Relaxed structures: TaNb2N3

In TaNb2N3, one Nb atom in 8 was replaced by Ru or Sb. All runs used one cell of 24 atoms, in which the atoms and the lattice relaxed.

Ru substituting for Nb in TaNb2N3 (P-6m2), 1 in 8, relaxed in PBE (VASP):
24
Lattice="5.943 0.0276 0.0019 -2.9476 5.1054 0 0.0028 0.0016 8.6145" pbc="T T T"
N 3.08 1.778 0.079
Nb 1.525 0.88 1.386
Nb 4.484 0.888 1.433
Nb 0.034 3.423 1.432
Nb 3.011 3.439 1.433
N 0.046 1.709 2.876
N 2.992 1.727 2.879
N -1.445 4.291 2.876
N 1.524 4.284 2.877
Ta 4.483 0.886 4.304
Ta 0.038 3.426 4.301
Ta 3.009 3.439 4.304
Ta 1.522 0.879 4.351
N -0.028 1.723 5.726
N 3.076 1.776 5.666
N -1.469 4.22 5.726
N 1.498 4.269 5.741
Ru 1.178 0.68 7.17
Nb 4.405 0.888 7.183
Nb -0.022 3.391 7.18
Nb 2.972 3.371 7.183
N -0.024 1.721 8.613
N -1.47 4.224 8.613
N 1.498 4.268 8.606
